Computed properties of GeSi4C4Sn (P3m1)

The starting structure is that of SiC (P3m1), with 1/5 of the Si replaced by Sn and 1/5 of the C replaced by Ge in one ordered arrangement.

Method
PBE: plane-wave DFT (VASP), gave the structure
PET-OMat-S: machine-learned potential, relaxed for itself

Computing times, on virtual CPUs of a shared server
Method | k-points | One run
PBE (VASP) | 11×11×2 | 2.2 min on 1 CPU
r2SCAN (VASP) | 11×11×2 | 5.9 min on 1 CPU
PET-OMat-S | n/a | under 1 s on 1 CPU
One run is the wall time to compute the 10-atom cell from scratch, at fixed geometry with those k-points, plus any analysis of its bands, orbitals and charges, which differs between methods.

The density of states is a broadened average over interpolated bands, and can be 20% or more from the value at the Fermi level itself. The formation energy's elemental references include diamond-cubic C.

Structure
The crystal is trigonal (P3m1). Its primitive cell in extended XYZ format, in Å:
10
Lattice="3.2931 0 0 -1.6465 -2.8519 0 0 0 -14.22" pbc="T T T"
C 1.647 -0.951 -0.718
C 0 -1.901 -12.435
C 1.647 -0.951 -6.34
C 0 -1.901 -3.21
Si 1.647 -0.951 -8.183
Si 1.647 -0.951 -2.628
Si 0 -1.901 -0.129
Si 0 0 -11.881
Ge 0 0 -9.473
Sn 0 -1.901 -5.439

Properties
Property | PBE | PET-OMat-S
Formation energy (eV/atom) | 0.298 | 0.277
Volume per atom (Å³) | 13.35 | 13.35
Bulk modulus (GPa) | n/a | 141
Density of states at E_F (states/eV per atom) | 0.14 | n/a

It has no band gap in PBE.

Stability
At 0 K, PET-OMat-S finds no imaginary vibration in a supercell of 40 atoms. In PBE it is unstable against its elements.